Relaxed structures: Mg6PtIn2

In Mg6PtIn2, one Pt atom in 6 was replaced by Co or Zn. All runs used one cell of 54 atoms, in which the atoms and the lattice relaxed.

Mg6PtIn2 (P31m), relaxed in r2SCAN:
{"group": "P31m", "cell": {"a": 8.025, "c": 3.406}, "sites": [["In", "2b", "1/3", "2/3", 0.5005], ["Mg", "3c", 0, 0.2549, 0.4997], ["Mg", "3c", 0, 0.6386, 0.9999], ["Pt", "1a", 0, 0, 0.0002]]}

Mg6PtIn2 (P31m), relaxed in PBEsol:
{"group": "P31m", "cell": {"a": 8.006, "c": 3.385}, "sites": [["In", "2b", "1/3", "2/3", 0.4996], ["Mg", "3c", 0, 0.3608, 0], ["Mg", "3c", 0, 0.743, 0.5003], ["Pt", "1a", 0, 0, 0.9998]]}

Mg6PtIn2 (P31m), relaxed in HSE06:
{"group": "P31m", "cell": {"a": 8.059, "c": 3.416}, "sites": [["In", "2b", "1/3", "2/3", 0.4997], ["Mg", "3c", 0, 0.3597, 0.9999], ["Mg", "3c", 0, 0.7457, 0.5003], ["Pt", "1a", 0, 0, 0]]}

Mg6PtIn2 (P31m), relaxed in HSE12:
{"group": "P31m", "cell": {"a": 8.058, "c": 3.409}, "sites": [["In", "2b", "1/3", "2/3", 0.4997], ["Mg", "3c", 0, 0.3598, 0.9999], ["Mg", "3c", 0, 0.7457, 0.5003], ["Pt", "1a", 0, 0, 0]]}

Co substituting for Pt in Mg6PtIn2 (P31m), 1 in 6, relaxed in r2SCAN:
{"group": "R3m", "cell": {"a": 13.926, "c": 20.211}, "sites": [["Co", "3a", 0, 0, 0.0006], ["In", "18c", 0.0004, 0.3349, 0.0837], ["In", "18c", 0.0028, 0.3353, 0.2496], ["Mg", "9b", 0.0906, 0.5453, 0.6663], ["Mg", "9b", 0.0924, 0.5462, 0.5031], ["Mg", "9b", 0.0925, 0.5462, 0.83], ["Mg", "9b", 0.093, 0.5465, 0.9973], ["Mg", "9b", 0.0937, 0.5468, 0.3366], ["Mg", "9b", 0.0946, 0.5473, 0.1666], ["Mg", "9b", 0.1642, 0.0821, 0.5857], ["Mg", "9b", 0.1676, 0.0838, 0.4135], ["Mg", "9b", 0.1719, 0.086, 0.7554], ["Mg", "9b", 0.172, 0.086, 0.9218], ["Mg", "9b", 0.1722, 0.0861, 0.0785], ["Mg", "9b", 0.1726, 0.0863, 0.2452], ["Pt", "3a", 0, 0, 0.1602], ["Pt", "3a", 0, 0, 0.3262], ["Pt", "3a", 0, 0, 0.4981], ["Pt", "3a", 0, 0, 0.6746], ["Pt", "3a", 0, 0, 0.8407]]}

Co substituting for Pt in Mg6PtIn2 (P31m), 1 in 6, relaxed in PBEsol:
{"group": "R3m", "cell": {"a": 13.892, "c": 20.095}, "sites": [["Co", "3a", 0, 0, 0.9993], ["In", "18c", 0.0002, 0.3303, 0.583], ["In", "18c", 0.0005, 0.3334, 0.0836], ["Mg", "9b", 0.0923, 0.5462, 0.8316], ["Mg", "9b", 0.0924, 0.5462, 0.9975], ["Mg", "9b", 0.0924, 0.5462, 0.6661], ["Mg", "9b", 0.0928, 0.5464, 0.5024], ["Mg", "9b", 0.0941, 0.5471, 0.3369], ["Mg", "9b", 0.0953, 0.5476, 0.1656], ["Mg", "9b", 0.1626, 0.0813, 0.5853], ["Mg", "9b", 0.1694, 0.0847, 0.0795], ["Mg", "9b", 0.1709, 0.0854, 0.4127], ["Mg", "9b", 0.1716, 0.0858, 0.921], ["Mg", "9b", 0.1762, 0.0881, 0.755], ["Mg", "9b", 0.1766, 0.0883, 0.2466], ["Pt", "3a", 0, 0, 0.1646], ["Pt", "3a", 0, 0, 0.3261], ["Pt", "3a", 0, 0, 0.4955], ["Pt", "3a", 0, 0, 0.6766], ["Pt", "3a", 0, 0, 0.838]]}

Co substituting for Pt in Mg6PtIn2 (P31m), 1 in 6, relaxed in HSE06:
{"group": "R3m", "cell": {"a": 13.992, "c": 20.233}, "sites": [["Co", "3a", 0, 0, 0.0006], ["In", "18c", 0.001, 0.3355, 0.0836], ["In", "18c", 0.0029, 0.3359, 0.2496], ["Mg", "9b", 0.0894, 0.5447, 0.6663], ["Mg", "9b", 0.0928, 0.5464, 0.8296], ["Mg", "9b", 0.0936, 0.5468, 0.5034], ["Mg", "9b", 0.0948, 0.5474, 0.996], ["Mg", "9b", 0.0953, 0.5477, 0.3377], ["Mg", "9b", 0.0967, 0.5484, 0.167], ["Mg", "9b", 0.1634, 0.0817, 0.5871], ["Mg", "9b", 0.164, 0.082, 0.4128], ["Mg", "9b", 0.1714, 0.0857, 0.9221], ["Mg", "9b", 0.172, 0.086, 0.0779], ["Mg", "9b", 0.1731, 0.0866, 0.7564], ["Mg", "9b", 0.1742, 0.0871, 0.2437], ["Pt", "3a", 0, 0, 0.1591], ["Pt", "3a", 0, 0, 0.3225], ["Pt", "3a", 0, 0, 0.4996], ["Pt", "3a", 0, 0, 0.6772], ["Pt", "3a", 0, 0, 0.8414]]}

Co substituting for Pt in Mg6PtIn2 (P31m), 1 in 6, relaxed in HSE12:
{"group": "R3m", "cell": {"a": 13.987, "c": 20.212}, "sites": [["Co", "3a", 0, 0, 0.0004], ["In", "18c", 0.0011, 0.3357, 0.0837], ["In", "18c", 0.003, 0.3359, 0.2496], ["Mg", "9b", 0.0885, 0.5442, 0.6662], ["Mg", "9b", 0.0929, 0.5464, 0.8294], ["Mg", "9b", 0.0937, 0.5469, 0.5035], ["Mg", "9b", 0.0951, 0.5476, 0.9959], ["Mg", "9b", 0.0955, 0.5477, 0.3379], ["Mg", "9b", 0.0969, 0.5484, 0.1672], ["Mg", "9b", 0.1633, 0.0816, 0.4129], ["Mg", "9b", 0.1635, 0.0818, 0.5873], ["Mg", "9b", 0.1722, 0.0861, 0.9219], ["Mg", "9b", 0.1727, 0.0864, 0.0779], ["Mg", "9b", 0.173, 0.0865, 0.7566], ["Mg", "9b", 0.1741, 0.0871, 0.2434], ["Pt", "3a", 0, 0, 0.1584], ["Pt", "3a", 0, 0, 0.322], ["Pt", "3a", 0, 0, 0.5001], ["Pt", "3a", 0, 0, 0.6775], ["Pt", "3a", 0, 0, 0.8419]]}

Zn substituting for Pt in Mg6PtIn2 (P31m), 1 in 6, relaxed in r2SCAN:
{"group": "R3m", "cell": {"a": 13.921, "c": 20.443}, "sites": [["In", "18c", 0.0014, 0.3298, 0.2495], ["In", "18c", 0.0067, 0.3358, 0.4168], ["Mg", "9b", 0.081, 0.5405, 0.6673], ["Mg", "9b", 0.093, 0.5465, 0.8276], ["Mg", "9b", 0.0935, 0.5467, 0.1682], ["Mg", "9b", 0.0941, 0.547, 0.5044], ["Mg", "9b", 0.0953, 0.5477, 0.3325], ["Mg", "9b", 0.0964, 0.5482, 0.9999], ["Mg", "9b", 0.1571, 0.0785, 0.2454], ["Mg", "9b", 0.1571, 0.0785, 0.7529], ["Mg", "9b", 0.1708, 0.0854, 0.4186], ["Mg", "9b", 0.1745, 0.0873, 0.5827], ["Mg", "9b", 0.1821, 0.091, 0.9191], ["Mg", "9b", 0.1866, 0.0933, 0.0818], ["Pt", "3a", 0, 0, 0.1507], ["Pt", "3a", 0, 0, 0.3369], ["Pt", "3a", 0, 0, 0.5021], ["Pt", "3a", 0, 0, 0.6615], ["Pt", "3a", 0, 0, 0.8466], ["Zn", "3a", 0, 0, 0.0035]]}

Zn substituting for Pt in Mg6PtIn2 (P31m), 1 in 6, relaxed in PBEsol:
{"group": "R3m", "cell": {"a": 13.888, "c": 20.342}, "sites": [["In", "18c", 0.0012, 0.3291, 0.2492], ["In", "18c", 0.0074, 0.3364, 0.417], ["Mg", "9b", 0.0801, 0.5401, 0.6672], ["Mg", "9b", 0.0939, 0.5469, 0.1684], ["Mg", "9b", 0.094, 0.547, 0.8273], ["Mg", "9b", 0.0947, 0.5474, 0.5046], ["Mg", "9b", 0.0959, 0.5479, 0.3321], ["Mg", "9b", 0.0966, 0.5483, 0.0004], ["Mg", "9b", 0.1566, 0.0783, 0.7526], ["Mg", "9b", 0.1567, 0.0783, 0.2457], ["Mg", "9b", 0.1727, 0.0863, 0.4192], ["Mg", "9b", 0.1772, 0.0886, 0.5826], ["Mg", "9b", 0.1842, 0.0921, 0.919], ["Mg", "9b", 0.1876, 0.0938, 0.0813], ["Pt", "3a", 0, 0, 0.1498], ["Pt", "3a", 0, 0, 0.3384], ["Pt", "3a", 0, 0, 0.5027], ["Pt", "3a", 0, 0, 0.6598], ["Pt", "3a", 0, 0, 0.8478], ["Zn", "3a", 0, 0, 0.0025]]}

Zn substituting for Pt in Mg6PtIn2 (P31m), 1 in 6, relaxed in HSE06:
{"group": "R3m", "cell": {"a": 13.99, "c": 20.503}, "sites": [["In", "18c", 0.0012, 0.3295, 0.2492], ["In", "18c", 0.0074, 0.3358, 0.417], ["Mg", "9b", 0.0801, 0.5401, 0.6674], ["Mg", "9b", 0.0944, 0.5472, 0.8271], ["Mg", "9b", 0.0951, 0.5475, 0.1685], ["Mg", "9b", 0.0958, 0.5479, 0.5045], ["Mg", "9b", 0.0965, 0.5482, 0.3324], ["Mg", "9b", 0.0976, 0.5488, 0.9999], ["Mg", "9b", 0.1556, 0.0778, 0.2452], ["Mg", "9b", 0.1561, 0.078, 0.7525], ["Mg", "9b", 0.1698, 0.0849, 0.4188], ["Mg", "9b", 0.1751, 0.0875, 0.583], ["Mg", "9b", 0.1819, 0.091, 0.9186], ["Mg", "9b", 0.1887, 0.0944, 0.0827], ["Pt", "3a", 0, 0, 0.1494], ["Pt", "3a", 0, 0, 0.337], ["Pt", "3a", 0, 0, 0.5029], ["Pt", "3a", 0, 0, 0.6607], ["Pt", "3a", 0, 0, 0.8464], ["Zn", "3a", 0, 0, 0.0053]]}

Zn substituting for Pt in Mg6PtIn2 (P31m), 1 in 6, relaxed in HSE12:
{"group": "R3m", "cell": {"a": 13.989, "c": 20.455}, "sites": [["In", "18c", 0.0011, 0.3295, 0.2492], ["In", "18c", 0.0073, 0.3358, 0.417], ["Mg", "9b", 0.0804, 0.5402, 0.6674], ["Mg", "9b", 0.0944, 0.5472, 0.8273], ["Mg", "9b", 0.0951, 0.5475, 0.1684], ["Mg", "9b", 0.0957, 0.5479, 0.5044], ["Mg", "9b", 0.0964, 0.5482, 0.3323], ["Mg", "9b", 0.0974, 0.5487, 0], ["Mg", "9b", 0.1556, 0.0778, 0.2455], ["Mg", "9b", 0.1561, 0.0781, 0.7523], ["Mg", "9b", 0.1702, 0.0851, 0.4188], ["Mg", "9b", 0.1751, 0.0876, 0.583], ["Mg", "9b", 0.1822, 0.0911, 0.9183], ["Mg", "9b", 0.1886, 0.0943, 0.0829], ["Pt", "3a", 0, 0, 0.1497], ["Pt", "3a", 0, 0, 0.3374], ["Pt", "3a", 0, 0, 0.5027], ["Pt", "3a", 0, 0, 0.6606], ["Pt", "3a", 0, 0, 0.8463], ["Zn", "3a", 0, 0, 0.0051]]}
